Relaxed structures: HfZrGe2O8

One point defect at a time was put into HfZrGe2O8: O vacancy (site 2 of 2); Ge vacancy (site 2 of 2); Li interstitial. The perfect cell has 24 atoms. Its lattice was held, and the atoms relaxed.

A neutral O vacancy (site 2 of 2) in HfZrGe2O8 (I-4), 24-atom cell, relaxed in PBE (Quantum ESPRESSO):
23
Lattice="-2.4534 2.4534 -5.3315 2.4534 -2.4534 -5.3315 -4.9067 -4.9067 0" pbc="T T T"
O -3.562 -3.302 -8.872
O -1.325 -1.578 -8.841
Ge -4.89 -2.491 -7.993
Zr -2.53 -0.031 -7.915
O -5.745 -3.848 -7.209
O -0.833 -3.764 -7.138
O -4.07 -1.174 -7.105
O 0.856 -1.145 -7.113
O -3.317 -3.753 -6.222
O -1.598 -1.14 -6.181
Hf -4.995 -4.789 -5.374
Ge -2.438 -2.472 -5.325
Hf -4.904 -0.016 -5.344
Ge 2.244 -2.282 -5.16
O -6.025 -3.274 -4.515
O -1.079 -3.274 -4.466
O -3.731 -1.606 -4.438
O -3.731 -4.165 -3.619
O -1.065 -0.84 -3.549
Zr -4.875 -2.505 -2.663
Ge -2.435 0.003 -2.685
O -4.023 -3.582 -0.92
O -0.852 -1.357 -0.839

A neutral Ge vacancy (site 2 of 2) in HfZrGe2O8 (I-4), 24-atom cell, relaxed in PBE (Quantum ESPRESSO):
23
Lattice="-2.4534 2.4534 -5.3315 2.4534 -2.4534 -5.3315 -4.9067 -4.9067 0" pbc="T T T"
Hf -2.453 -2.453 -10.651
O -3.708 -3.259 -8.912
O -1.199 -1.648 -8.912
Zr -2.513 -4.862 -7.994
Zr -2.394 -0.045 -7.994
O -0.868 -3.815 -7.072
O -5.744 -3.609 -7.119
O 0.837 -1.298 -7.119
O -4.039 -1.092 -7.072
O -3.433 -3.938 -6.338
O -1.474 -0.969 -6.338
Hf 0 0 -5.322
O -6.051 -3.282 -4.458
O 1.144 -1.625 -4.458
O -0.994 -3.415 -4.288
O -3.912 -1.492 -4.288
O -3.814 -4.018 -3.557
O -1.092 -0.889 -3.557
Ge -2.455 -4.76 -2.684
Ge -2.452 -0.147 -2.684
O -4.073 -3.579 -0.89
O -0.834 -1.327 -0.89
Ge 0 0 -0.026

A neutral Li interstitial in HfZrGe2O8 (I-4), 24-atom cell, relaxed in PBE (Quantum ESPRESSO):
25
Lattice="-2.4534 2.4534 -5.3315 2.4534 -2.4534 -5.3315 -4.9067 -4.9067 0" pbc="T T T"
Ge 0 0 -10.477
O -3.591 -3.31 -8.927
O -1.316 -1.596 -8.927
Zr -2.439 -4.816 -8.008
Ge -0.037 -2.46 -8.015
Ge -4.87 -2.447 -8.015
Zr -2.468 -0.091 -8.008
O -5.785 -3.761 -7.16
O 0.878 -1.146 -7.16
O -0.845 -3.77 -7.092
O -4.062 -1.137 -7.092
O -3.333 -3.761 -6.223
O -1.573 -1.146 -6.223
Hf 0 0 -5.365
Ge -2.453 -2.453 -5.327
O -5.975 -3.329 -4.435
O -1.155 -3.343 -4.442
O -3.751 -1.564 -4.442
O 1.068 -1.577 -4.435
O -3.801 -4.059 -3.509
O -1.106 -0.848 -3.509
Li 0 0 -2.188
O -4.075 -3.627 -0.859
O -0.831 -1.28 -0.859
Hf -2.453 -2.453 -0.038
